Relaxed structures: LaIrIn5

In LaIrIn5, one Ir atom in 4 was replaced by Ag or Pt. All runs used one cell of 28 atoms, in which the atoms and the lattice relaxed.

LaIrIn5 (P4/mmm), relaxed in PBEsol (VASP):
{"group": "P4/mmm", "cell": {"a": 4.677, "c": 7.543}, "sites": [["In", "1c", 0.5, 0.5, 0], ["In", "4i", 0, 0.5, 0.3056], ["Ir", "1b", 0, 0, 0.5], ["La", "1a", 0, 0, 0]]}

Ag substituting for Ir in LaIrIn5 (P4/mmm), 1 in 4, relaxed in PBEsol (VASP):
{"group": "I4/mmm", "cell": {"a": 9.424, "c": 15.067}, "sites": [["Ag", "2a", 0, 0, 0], ["In", "8f", 0.25, 0.25, 0.25], ["In", "16n", 0, 0.2488, 0.4023], ["In", "16n", 0, 0.256, 0.0992], ["Ir", "2b", 0, 0, 0.5], ["Ir", "4c", 0, 0.5, 0], ["La", "4d", 0, 0.5, 0.25], ["La", "4e", 0, 0, 0.2481]]}

Pt substituting for Ir in LaIrIn5 (P4/mmm), 1 in 4, relaxed in PBEsol (VASP):
{"group": "I4/mmm", "cell": {"a": 9.38, "c": 15.067}, "sites": [["In", "8f", 0.25, 0.25, 0.25], ["In", "16n", 0, 0.2495, 0.4026], ["In", "16n", 0, 0.2523, 0.0981], ["Ir", "2b", 0, 0, 0.5], ["Ir", "4c", 0, 0.5, 0], ["La", "4d", 0, 0.5, 0.25], ["La", "4e", 0, 0, 0.2496], ["Pt", "2a", 0, 0, 0]]}
